Relaxed structures: TaN

Films of TaN with (11-20) faces were cut to different thicknesses. Each has the bulk's composition, and bare surfaces. The in-plane lattice was held at the bulk's, and all atoms relaxed.

The (11-20) surface of TaN (P-6m2), 10.2 Å film, relaxed in PBEsol (VASP):
14
Lattice="2.8733 0 0 0 5.0682 0 0 0 21.7785" pbc="T T F"
Ta 1.437 2.636 6.586
N 0 4.096 6.654
Ta 1.437 5.065 7.929
N 0 1.68 7.951
Ta 1.437 2.542 9.425
N 0 4.241 9.434
Ta 1.437 0.016 10.889
N 0 1.698 10.889
N 0 4.241 12.344
Ta 1.437 2.542 12.354
N 0 1.68 13.828
Ta 1.437 5.065 13.849
N 0 4.096 15.125
Ta 1.437 2.636 15.192
